Relaxed structures: AcBr2I

A uniaxial stress strained AcBr2I along [010]. Positive strain is tensile. Indices refer to the conventional cell of the ordered crystal (Cmcm). The atoms and the rest of the lattice relaxed, so that the only stress is the imposed one.

AcBr2I (Cmcm), relaxed in r2SCAN:
{"group": "Cmcm", "cell": {"a": 4.768, "b": 12.318, "c": 9.509}, "sites": [["Ac", "4c", 0, 0.2593, 0.75], ["Br", "8f", 0, 0.15, 0.0611], ["I", "4c", 0, 0.44, 0.25]]}

AcBr2I (Cmcm), +1% uniaxial strain along [010], relaxed in r2SCAN:
{"group": "Cmcm", "cell": {"a": 4.739, "b": 12.444, "c": 9.521}, "sites": [["Ac", "4c", 0, 0.2579, 0.75], ["Br", "8f", 0, 0.1502, 0.0615], ["I", "4c", 0, 0.4392, 0.25]]}

AcBr2I (Cmcm), +1% uniaxial strain along [010], relaxed in PBEsol:
{"group": "Cmcm", "cell": {"a": 4.688, "b": 12.116, "c": 9.319}, "sites": [["Ac", "4c", 0, 0.2602, 0.75], ["Br", "8f", 0, 0.1483, 0.06], ["I", "4c", 0, 0.4406, 0.25]]}

AcBr2I (Cmcm), +2% uniaxial strain along [010], relaxed in r2SCAN:
{"group": "Cmcm", "cell": {"a": 4.714, "b": 12.568, "c": 9.531}, "sites": [["Ac", "4c", 0, 0.2565, 0.75], ["Br", "8f", 0, 0.1504, 0.062], ["I", "4c", 0, 0.4384, 0.25]]}

AcBr2I (Cmcm), +2% uniaxial strain along [010], relaxed in PBEsol:
{"group": "Cmcm", "cell": {"a": 4.662, "b": 12.236, "c": 9.329}, "sites": [["Ac", "4c", 0, 0.259, 0.75], ["Br", "8f", 0, 0.1485, 0.0604], ["I", "4c", 0, 0.4399, 0.25]]}

AcBr2I (Cmcm), +3% uniaxial strain along [010], relaxed in r2SCAN:
{"group": "Cmcm", "cell": {"a": 4.691, "b": 12.691, "c": 9.54}, "sites": [["Ac", "4c", 0, 0.2549, 0.75], ["Br", "8f", 0, 0.1508, 0.0624], ["I", "4c", 0, 0.4376, 0.25]]}

AcBr2I (Cmcm), +3% uniaxial strain along [010], relaxed in PBEsol:
{"group": "Cmcm", "cell": {"a": 4.637, "b": 12.356, "c": 9.339}, "sites": [["Ac", "4c", 0, 0.2575, 0.75], ["Br", "8f", 0, 0.1488, 0.0608], ["I", "4c", 0, 0.4392, 0.25]]}

AcBr2I (Cmcm), +3% uniaxial strain along [010], other dimensions held, relaxed in r2SCAN:
{"group": "Cmcm", "cell": {"a": 4.767, "b": 12.691, "c": 9.509}, "sites": [["Ac", "4c", 0, 0.2548, 0.75], ["Br", "8f", 0, 0.1519, 0.0627], ["I", "4c", 0, 0.4374, 0.25]]}

AcBr2I (Cmcm), +3% uniaxial strain along [010], other dimensions held, relaxed in PBEsol:
{"group": "Cmcm", "cell": {"a": 4.716, "b": 12.356, "c": 9.308}, "sites": [["Ac", "4c", 0, 0.2577, 0.75], ["Br", "8f", 0, 0.1501, 0.0613], ["I", "4c", 0, 0.439, 0.25]]}
